Relaxed structures: TiWO5

In TiWO5 at 9 GPa, every Ti atom was replaced by Si, V or Mo. Each began in the structure of TiWO5, and the atoms and the lattice relaxed at 9 GPa within its symmetry.

SiWO5 (I4mm), at 9 GPa, relaxed in PBE:
{"group": "I4mm", "cell": {"a": 4.903, "c": 8.275}, "sites": [["O", "2a", 0, 0, 0.0075], ["O", "8c", 0.2395, 0.2395, 0.2476], ["Si", "2a", 0, 0, 0.2086], ["W", "2a", 0, 0, 0.7936]]}

VWO5 (I4mm), at 9 GPa, relaxed in PBE:
{"group": "I4mm", "cell": {"a": 5.082, "c": 8.531}, "sites": [["O", "2a", 0, 0, 0.0037], ["O", "8c", 0.2473, 0.2473, 0.2483], ["V", "2a", 0, 0, 0.2089], ["W", "2a", 0, 0, 0.7943]]}

MoWO5 (I4mm), at 9 GPa, relaxed in PBE:
{"group": "I4mm", "cell": {"a": 5.231, "c": 8.564}, "sites": [["Mo", "2a", 0, 0, 0.2141], ["O", "2a", 0, 0, 0.0012], ["O", "8c", 0.2484, 0.2484, 0.7484], ["W", "2a", 0, 0, 0.791]]}
